Relaxed structures: Pt5Al

One point defect at a time was put into Pt5Al: Al vacancy; Pt vacancy (site 2 of 3). The perfect cell has 54 atoms. Its lattice was held, and the atoms relaxed.

A neutral Al vacancy in Pt5Al (P4/mmm), 54-atom cell, relaxed in r2SCAN:
{"group": "P4/mmm", "cell": {"a": 8.385, "c": 11.468}, "sites": [["Al", "4k", 0.3309, 0.3309, 0.5], ["Al", "4m", 0, 0.3182, 0.5], ["Pt", "1c", 0.5, 0.5, 0], ["Pt", "2g", 0, 0, 0.1724], ["Pt", "2h", 0.5, 0.5, 0.3556], ["Pt", "4j", 0.1667, 0.1667, 0], ["Pt", "4n", 0.1669, 0.5, 0], ["Pt", "8r", 0.1653, 0.1653, 0.3514], ["Pt", "8r", 0.334, 0.334, 0.1725], ["Pt", "8s", 0, 0.3344, 0.1719], ["Pt", "8t", 0.1654, 0.5, 0.3566]]}

A neutral Al vacancy in Pt5Al (P4/mmm), 54-atom cell, relaxed in PBEsol:
{"group": "P4/mmm", "cell": {"a": 8.349, "c": 11.402}, "sites": [["Al", "4k", 0.331, 0.331, 0.5], ["Al", "4m", 0, 0.3171, 0.5], ["Pt", "1c", 0.5, 0.5, 0], ["Pt", "2g", 0, 0, 0.1712], ["Pt", "2h", 0.5, 0.5, 0.3534], ["Pt", "4j", 0.1668, 0.1668, 0], ["Pt", "4n", 0.1671, 0.5, 0], ["Pt", "8r", 0.1654, 0.1654, 0.3491], ["Pt", "8r", 0.3339, 0.3339, 0.172], ["Pt", "8s", 0, 0.3345, 0.1712], ["Pt", "8t", 0.1653, 0.5, 0.3549]]}

A neutral Pt vacancy (site 2 of 3) in Pt5Al (P4/mmm), 54-atom cell, relaxed in r2SCAN:
{"group": "P4mm", "cell": {"a": 8.385, "c": 11.468}, "sites": [["Al", "1b", 0.5, 0.5, 0.4981], ["Al", "4d", 0.166, 0.166, 0.4975], ["Al", "4f", 0.1663, 0.5, 0.4984], ["Pt", "1a", 0, 0, 0.0019], ["Pt", "1a", 0, 0, 0.6368], ["Pt", "1b", 0.5, 0.5, 0.172], ["Pt", "1b", 0.5, 0.5, 0.8282], ["Pt", "4d", 0.1625, 0.1625, 0.1765], ["Pt", "4d", 0.1655, 0.1655, 0.8279], ["Pt", "4d", 0.3318, 0.3318, 0.3512], ["Pt", "4d", 0.3331, 0.3331, 0.0007], ["Pt", "4d", 0.3333, 0.3333, 0.6456], ["Pt", "4e", 0, 0.3242, 0.3558], ["Pt", "4e", 0, 0.3319, 0.0016], ["Pt", "4e", 0, 0.3342, 0.6465], ["Pt", "4f", 0.1645, 0.5, 0.1721], ["Pt", "4f", 0.1668, 0.5, 0.829]]}

A neutral Pt vacancy (site 2 of 3) in Pt5Al (P4/mmm), 54-atom cell, relaxed in PBEsol:
{"group": "P4mm", "cell": {"a": 8.349, "c": 11.402}, "sites": [["Al", "1b", 0.5, 0.5, 0.4986], ["Al", "4d", 0.1656, 0.1656, 0.4967], ["Al", "4f", 0.1664, 0.5, 0.4988], ["Pt", "1a", 0, 0, 0.0017], ["Pt", "1a", 0, 0, 0.639], ["Pt", "1b", 0.5, 0.5, 0.1713], ["Pt", "1b", 0.5, 0.5, 0.8292], ["Pt", "4d", 0.1627, 0.1627, 0.1757], ["Pt", "4d", 0.1656, 0.1656, 0.8284], ["Pt", "4d", 0.332, 0.332, 0.3498], ["Pt", "4d", 0.3329, 0.3329, 0.0008], ["Pt", "4d", 0.3332, 0.3332, 0.6476], ["Pt", "4e", 0, 0.3259, 0.3534], ["Pt", "4e", 0, 0.3319, 0.0016], ["Pt", "4e", 0, 0.334, 0.6483], ["Pt", "4f", 0.1649, 0.5, 0.1715], ["Pt", "4f", 0.1666, 0.5, 0.8296]]}
